Monoclinic SnZn2SeS2 from first principles

SnZn2SeS2 was modelled from SnNi2Se3 (P-3m1) by replacing 66.7% of the Se by S in an ordered pattern, then replacing Ni by Zn.

Method
Our DFT code relaxed the cell in r2SCAN, with our DFT code's soft PAW datasets, plane waves to 500 eV, Gaussian smearing of 0.1 eV. That geometry also served for the hybrid HSE06 (our DFT code). A copy was also relaxed with PBEsol (our DFT code).

Computing times, on virtual CPUs of a shared AMD EPYC server
Method | k-points | One run
r2SCAN (our DFT code) | 5×5×6 | 2.8 min on 1 CPU
r2SCAN (VASP) | 5×5×6 | not given
PBEsol (our DFT code) | 5×5×6 | 73 s on 1 CPU
r2SCAN-L (VASP) | 5×5×6 | not given
r2SCAN+rVV10 (our DFT code) | 5×5×6 | 61 s on 1 CPU
HSE06 (our DFT code) | 5×5×6 | 2.6 min on 8 CPUs
HSEsol+SOC (our DFT code) | 3×3×3 | 7.4 min on 6 CPUs
One run is the wall time to compute the 12-atom cell from scratch, at fixed geometry with those k-points, plus any analysis of its bands, orbitals and charges, which differs between methods.

A machine-learned potential finds that this structure, once disturbed, distorts and gains at least 150 meV per atom. The formation energy's elemental references include the S8 molecule.

Structure
data_SnZn2SeS2
_symmetry_space_group_name_H-M 'C2/m'
_symmetry_Int_Tables_number 12
_cell_length_a 13.131
_cell_length_b 7.109
_cell_length_c 5.807
_cell_angle_alpha 90
_cell_angle_beta 91.04
_cell_angle_gamma 90
loop_
_atom_site_label
_atom_site_fract_x
_atom_site_fract_y
_atom_site_fract_z
Zn1 0 0 0
Zn2 0.25 0.25 0
Zn3 0 0.5 0
Se1 0.178 0 0.264
S1 0.4105 0.2419 0.2039
Sn1 0.3521 0 0.5121

Properties
Property | r2SCAN | HSE06 | PBEsol
Band gap (eV) | 0.42 | 0.87 | 0.00
Formation energy (eV/atom) | −0.467 | n/a | −0.376
Volume per atom (Å³) | 22.58 | n/a | 21.10
Harmonic-mean electron mass (m_e) | 0.812 | 0.522 | n/a
Harmonic-mean hole mass (m_e) | 0.62 | 0.58 | n/a
Highest TO phonon at Γ (cm⁻¹) | n/a | n/a | 316

In r2SCAN the gap is direct; the valence edge is mainly S p and Se p.

Stability
At 0 K, PBEsol finds it unstable, with imaginary vibration at the zone centre (down to 99i cm⁻¹).